Relaxed structures: ZrTe

Biaxial strain was applied to ZrTe in the (10-10) plane. Positive strain is tensile. The atoms and the rest of the lattice relaxed, so that the only stress is the imposed one.

ZrTe (P-6m2), relaxed in rev-vdW-DF2 (VASP):
{"group": "P-6m2", "cell": {"a": 3.769, "c": 3.889}, "sites": [["Te", "1d", "1/3", "2/3", 0.5], ["Zr", "1a", 0, 0, 0]]}

ZrTe (P-6m2), relaxed in rSCAN (VASP):
{"group": "P-6m2", "cell": {"a": 3.803, "c": 3.866}, "sites": [["Te", "1d", "1/3", "2/3", 0.5], ["Zr", "1a", 0, 0, 0]]}

ZrTe (P-6m2), relaxed in mBEEF (VASP):
{"group": "P-6m2", "cell": {"a": 3.768, "c": 3.837}, "sites": [["Te", "1d", "1/3", "2/3", 0.5], ["Zr", "1a", 0, 0, 0]]}

ZrTe (P-6m2), +0.8% biaxial strain in the (10-10) plane, relaxed in r2SCAN (our DFT code):
{"group": "Amm2", "cell": {"a": 3.9, "b": 3.837, "c": 6.538}, "sites": [["Te", "2b", 0.5, 0, 0.6658], ["Zr", "2a", 0, 0, 0.0008]]}

ZrTe (P-6m2), +0.8% biaxial strain in the (10-10) plane, relaxed in PBEsol (our DFT code):
{"group": "Amm2", "cell": {"a": 3.885, "b": 3.766, "c": 6.419}, "sites": [["Te", "2b", 0.5, 0, 0.6658], ["Zr", "2a", 0, 0, 0.0009]]}

ZrTe (P-6m2), +0.8% biaxial strain in the (10-10) plane, relaxed in rSCAN (VASP):
{"group": "Amm2", "cell": {"a": 3.897, "b": 3.833, "c": 6.533}, "sites": [["Te", "2b", 0.5, 0, 0.6658], ["Zr", "2a", 0, 0, 0.0008]]}

ZrTe (P-6m2), +0.8% biaxial strain in the (10-10) plane, relaxed in mBEEF (VASP):
{"group": "Amm2", "cell": {"a": 3.867, "b": 3.798, "c": 6.47}, "sites": [["Te", "2b", 0.5, 0, 0.3342], ["Zr", "2a", 0, 0, 0.9991]]}

ZrTe (P-6m2), +0.8% biaxial strain in the (10-10) plane, relaxed in HSE06 (our DFT code):
{"group": "Amm2", "cell": {"a": 3.88, "b": 3.803, "c": 6.483}, "sites": [["Te", "2b", 0.5, 0, 0.6659], ["Zr", "2a", 0, 0, 0.0008]]}

ZrTe (P-6m2), +0.8% biaxial strain in the (10-10) plane, relaxed in LDA (CP2K):
{"group": "Amm2", "cell": {"a": 3.852, "b": 3.767, "c": 6.42}, "sites": [["Te", "2b", 0.5, 0, 0.6658], ["Zr", "2a", 0, 0, 0.0009]]}

ZrTe (P-6m2), +1.6% biaxial strain in the (10-10) plane, relaxed in r2SCAN (our DFT code):
{"group": "Amm2", "cell": {"a": 3.931, "b": 3.867, "c": 6.49}, "sites": [["Te", "2b", 0.5, 0, 0.6651], ["Zr", "2a", 0, 0, 0.0016]]}

ZrTe (P-6m2), +1.6% biaxial strain in the (10-10) plane, relaxed in PBEsol (our DFT code):
{"group": "Amm2", "cell": {"a": 3.916, "b": 3.796, "c": 6.372}, "sites": [["Te", "2b", 0.5, 0, 0.665], ["Zr", "2a", 0, 0, 0.0017]]}

ZrTe (P-6m2), +1.6% biaxial strain in the (10-10) plane, relaxed in rSCAN (VASP):
{"group": "Amm2", "cell": {"a": 3.928, "b": 3.864, "c": 6.486}, "sites": [["Te", "2b", 0.5, 0, 0.6651], ["Zr", "2a", 0, 0, 0.0016]]}

ZrTe (P-6m2), +1.6% biaxial strain in the (10-10) plane, relaxed in mBEEF (VASP):
{"group": "Amm2", "cell": {"a": 3.898, "b": 3.828, "c": 6.421}, "sites": [["Te", "2b", 0.5, 0, 0.665], ["Zr", "2a", 0, 0, 0.0016]]}

ZrTe (P-6m2), +1.6% biaxial strain in the (10-10) plane, relaxed in HSE06 (our DFT code):
{"group": "Amm2", "cell": {"a": 3.911, "b": 3.834, "c": 6.44}, "sites": [["Te", "2b", 0.5, 0, 0.6651], ["Zr", "2a", 0, 0, 0.0015]]}

ZrTe (P-6m2), +1.6% biaxial strain in the (10-10) plane, relaxed in LDA (CP2K):
{"group": "Amm2", "cell": {"a": 3.883, "b": 3.797, "c": 6.372}, "sites": [["Te", "2b", 0.5, 0, 0.6649], ["Zr", "2a", 0, 0, 0.0017]]}

ZrTe (P-6m2), +2.4% biaxial strain in the (10-10) plane, relaxed in r2SCAN (our DFT code):
{"group": "Amm2", "cell": {"a": 3.962, "b": 3.898, "c": 6.447}, "sites": [["Te", "2b", 0.5, 0, 0.6644], ["Zr", "2a", 0, 0, 0.0023]]}

ZrTe (P-6m2), +2.4% biaxial strain in the (10-10) plane, relaxed in PBEsol (our DFT code):
{"group": "Amm2", "cell": {"a": 3.947, "b": 3.826, "c": 6.328}, "sites": [["Te", "2b", 0.5, 0, 0.6642], ["Zr", "2a", 0, 0, 0.0025]]}

ZrTe (P-6m2), +2.4% biaxial strain in the (10-10) plane, relaxed in rev-vdW-DF2 (VASP):
{"group": "Amm2", "cell": {"a": 3.982, "b": 3.86, "c": 6.385}, "sites": [["Te", "2b", 0.5, 0, 0.6642], ["Zr", "2a", 0, 0, 0.0025]]}

ZrTe (P-6m2), +2.4% biaxial strain in the (10-10) plane, relaxed in rSCAN (VASP):
{"group": "Amm2", "cell": {"a": 3.959, "b": 3.894, "c": 6.443}, "sites": [["Te", "2b", 0.5, 0, 0.6644], ["Zr", "2a", 0, 0, 0.0023]]}

ZrTe (P-6m2), +2.4% biaxial strain in the (10-10) plane, relaxed in mBEEF (VASP):
{"group": "Amm2", "cell": {"a": 3.929, "b": 3.858, "c": 6.377}, "sites": [["Te", "2b", 0.5, 0, 0.6643], ["Zr", "2a", 0, 0, 0.0024]]}

ZrTe (P-6m2), +2.4% biaxial strain in the (10-10) plane, relaxed in HSE06 (our DFT code):
{"group": "Amm2", "cell": {"a": 3.942, "b": 3.864, "c": 6.398}, "sites": [["Te", "2b", 0.5, 0, 0.6645], ["Zr", "2a", 0, 0, 0.0022]]}

ZrTe (P-6m2), +2.4% biaxial strain in the (10-10) plane, relaxed in LDA (CP2K):
{"group": "Amm2", "cell": {"a": 3.913, "b": 3.827, "c": 6.327}, "sites": [["Te", "2b", 0.5, 0, 0.3358], ["Zr", "2a", 0, 0, 0.9975]]}

ZrTe (P-6m2), +2.4% biaxial strain in the (10-10) plane, other dimensions held, relaxed in r2SCAN (our DFT code):
{"group": "Amm2", "cell": {"a": 3.962, "b": 3.898, "c": 6.592}, "sites": [["Te", "2b", 0.5, 0, 0.6656], ["Zr", "2a", 0, 0, 0.0011]]}

ZrTe (P-6m2), +2.4% biaxial strain in the (10-10) plane, other dimensions held, relaxed in PBEsol (our DFT code):
{"group": "Amm2", "cell": {"a": 3.947, "b": 3.826, "c": 6.471}, "sites": [["Te", "2b", 0.5, 0, 0.6655], ["Zr", "2a", 0, 0, 0.0012]]}

ZrTe (P-6m2), +2.4% biaxial strain in the (10-10) plane, other dimensions held, relaxed in rSCAN (VASP):
{"group": "Amm2", "cell": {"a": 3.959, "b": 3.894, "c": 6.587}, "sites": [["Te", "2b", 0.5, 0, 0.6656], ["Zr", "2a", 0, 0, 0.0011]]}

ZrTe (P-6m2), +2.4% biaxial strain in the (10-10) plane, other dimensions held, relaxed in mBEEF (VASP):
{"group": "Amm2", "cell": {"a": 3.929, "b": 3.858, "c": 6.526}, "sites": [["Te", "2b", 0.5, 0, 0.6656], ["Zr", "2a", 0, 0, 0.0011]]}

ZrTe (P-6m2), +2.4% biaxial strain in the (10-10) plane, other dimensions held, relaxed in HSE06 (our DFT code):
{"group": "Amm2", "cell": {"a": 3.942, "b": 3.864, "c": 6.536}, "sites": [["Te", "2b", 0.5, 0, 0.6656], ["Zr", "2a", 0, 0, 0.0011]]}

ZrTe (P-6m2), +2.4% biaxial strain in the (10-10) plane, other dimensions held, relaxed in LDA (CP2K):
{"group": "Amm2", "cell": {"a": 3.913, "b": 3.827, "c": 6.473}, "sites": [["Te", "2b", 0.5, 0, 0.3345], ["Zr", "2a", 0, 0, 0.9988]]}
